Relaxed structures: NbVB

Films of NbVB with (001) faces were cut to different thicknesses. Each has the bulk's composition, and bare surfaces. Indices refer to the conventional cell of the ordered crystal (I4/mmm). The in-plane lattice was held at the bulk's, and all atoms relaxed.

NbVB (I4/mmm), relaxed in rVV10+SOC (our DFT code):
{"group": "I4/mmm", "cell": {"a": 3.344, "c": 13.185}, "sites": [["B", "4e", 0, 0, 0.3706], ["Nb", "4e", 0, 0, 0.1794], ["V", "4c", 0, 0.5, 0]]}

NbVB (I4/mmm), relaxed in r2SCAN+D3(BJ) (our DFT code):
{"group": "I4/mmm", "cell": {"a": 3.302, "c": 13.055}, "sites": [["B", "4e", 0, 0, 0.3706], ["Nb", "4e", 0, 0, 0.1794], ["V", "4c", 0, 0.5, 0]]}

The (001) surface of NbVB (I4/mmm), 6.5 Å film, relaxed in r2SCAN (our DFT code):
6
Lattice="3.3192 0 0 0 3.3192 0 0 0 17.6817" pbc="T T F"
Nb 1.66 1.66 6.64
B 0 0 7.19
V 1.66 0 8.841
V 0 1.66 8.841
B 0 0 10.491
Nb 1.66 1.66 11.041

The (001) surface of NbVB (I4/mmm), 6.5 Å film, relaxed in PBEsol (Quantum ESPRESSO):
6
Lattice="3.2963 0 0 0 3.2963 0 0 0 17.6817" pbc="T T F"
Nb 1.648 1.648 6.644
B 0 0 7.209
V 1.648 0 8.841
V 0 1.648 8.841
B 0 0 10.473
Nb 1.648 1.648 11.038

The (001) surface of NbVB (I4/mmm), 6.5 Å film, relaxed in rVV10+SOC (our DFT code):
6
Lattice="3.3439 0 0 0 3.3439 0 0 0 17.6817" pbc="T T F"
Nb 1.672 1.672 6.612
B 0 0 7.183
V 1.672 0 8.841
V 0 1.672 8.841
B 0 0 10.499
Nb 1.672 1.672 11.07

The (001) surface of NbVB (I4/mmm), 6.5 Å film, relaxed in r2SCAN+D3(BJ) (our DFT code):
6
Lattice="3.3026 0 0 0 3.3026 0 0 0 17.6817" pbc="T T F"
Nb 1.651 1.651 6.634
B 0 0 7.192
V 1.651 0 8.841
V 0 1.651 8.841
B 0 0 10.49
Nb 1.651 1.651 11.047

The (001) surface of NbVB (I4/mmm), 13.0 Å film, relaxed in r2SCAN (our DFT code):
12
Lattice="3.3192 0 0 0 3.3192 0 0 0 24.1981" pbc="T T F"
Nb 1.66 1.66 6.601
B 0 0 7.188
V 1.66 0 8.828
V 0 1.66 8.828
B 0 0 10.53
Nb 1.66 1.66 11.146
Nb 0 0 13.052
B 1.66 1.66 13.668
V 1.66 0 15.37
V 0 1.66 15.37
B 1.66 1.66 17.01
Nb 0 0 17.597

The (001) surface of NbVB (I4/mmm), 13.0 Å film, relaxed in PBEsol (Quantum ESPRESSO):
12
Lattice="3.2963 0 0 0 3.2963 0 0 0 24.1981" pbc="T T F"
Nb 1.648 1.648 6.624
B 0 0 7.224
V 1.648 0 8.848
V 0 1.648 8.848
B 0 0 10.539
Nb 1.648 1.648 11.158
Nb 0 0 13.04
B 1.648 1.648 13.659
V 1.648 0 15.35
V 0 1.648 15.35
B 1.648 1.648 16.974
Nb 0 0 17.574

The (001) surface of NbVB (I4/mmm), 13.0 Å film, relaxed in rVV10+SOC (our DFT code):
12
Lattice="3.3439 0 0 0 3.3439 0 0 0 24.1981" pbc="T T F"
Nb 1.672 1.672 6.55
B 0 0 7.157
V 1.672 0 8.809
V 0 1.672 8.809
B 0 0 10.517
Nb 1.672 1.672 11.145
Nb 0 0 13.053
B 1.672 1.672 13.681
V 1.672 0 15.389
V 0 1.672 15.389
B 1.672 1.672 17.041
Nb 0 0 17.648

The (001) surface of NbVB (I4/mmm), 13.0 Å film, relaxed in r2SCAN+D3(BJ) (our DFT code):
12
Lattice="3.3026 0 0 0 3.3026 0 0 0 24.1981" pbc="T T F"
Nb 1.651 1.651 6.605
B 0 0 7.2
V 1.651 0 8.839
V 0 1.651 8.839
B 0 0 10.535
Nb 1.651 1.651 11.153
Nb 0 0 13.045
B 1.651 1.651 13.663
V 1.651 0 15.359
V 0 1.651 15.359
B 1.651 1.651 16.998
Nb 0 0 17.593

The (001) surface of NbVB (I4/mmm), 19.5 Å film, relaxed in r2SCAN (our DFT code):
18
Lattice="3.3192 0 0 0 3.3192 0 0 0 30.7144" pbc="T T F"
Nb 1.66 1.66 6.575
B 0 0 7.165
V 1.66 0 8.805
V 0 1.66 8.805
B 0 0 10.507
Nb 1.66 1.66 11.134
Nb 0 0 13.014
B 1.66 1.66 13.659
V 1.66 0 15.357
V 0 1.66 15.357
B 1.66 1.66 17.055
Nb 0 0 17.701
Nb 1.66 1.66 19.581
B 0 0 20.207
V 1.66 0 21.91
V 0 1.66 21.91
B 0 0 23.549
Nb 1.66 1.66 24.139

The (001) surface of NbVB (I4/mmm), 19.5 Å film, relaxed in PBEsol (Quantum ESPRESSO):
18
Lattice="3.2963 0 0 0 3.2963 0 0 0 30.7144" pbc="T T F"
Nb 1.648 1.648 6.623
B 0 0 7.226
V 1.648 0 8.848
V 0 1.648 8.848
B 0 0 10.54
Nb 1.648 1.648 11.168
Nb 0 0 13.026
B 1.648 1.648 13.67
V 1.648 0 15.357
V 0 1.648 15.357
B 1.648 1.648 17.044
Nb 0 0 17.688
Nb 1.648 1.648 19.547
B 0 0 20.175
V 1.648 0 21.867
V 0 1.648 21.867
B 0 0 23.489
Nb 1.648 1.648 24.092

The (001) surface of NbVB (I4/mmm), 19.5 Å film, relaxed in rVV10+SOC (our DFT code):
18
Lattice="3.3439 0 0 0 3.3439 0 0 0 30.7144" pbc="T T F"
Nb 1.672 1.672 6.51
B 0 0 7.119
V 1.672 0 8.77
V 0 1.672 8.77
B 0 0 10.479
Nb 1.672 1.672 11.116
Nb 0 0 13
B 1.672 1.672 13.652
V 1.672 0 15.357
V 0 1.672 15.357
B 1.672 1.672 17.062
Nb 0 0 17.714
Nb 1.672 1.672 19.599
B 0 0 20.235
V 1.672 0 21.945
V 0 1.672 21.945
B 0 0 23.595
Nb 1.672 1.672 24.205

The (001) surface of NbVB (I4/mmm), 19.5 Å film, relaxed in r2SCAN+D3(BJ) (our DFT code):
18
Lattice="3.3026 0 0 0 3.3026 0 0 0 30.7144" pbc="T T F"
Nb 1.651 1.651 6.595
B 0 0 7.193
V 1.651 0 8.831
V 0 1.651 8.831
B 0 0 10.528
Nb 1.651 1.651 11.155
Nb 0 0 13.022
B 1.651 1.651 13.667
V 1.651 0 15.357
V 0 1.651 15.357
B 1.651 1.651 17.048
Nb 0 0 17.692
Nb 1.651 1.651 19.559
B 0 0 20.187
V 1.651 0 21.883
V 0 1.651 21.883
B 0 0 23.521
Nb 1.651 1.651 24.119
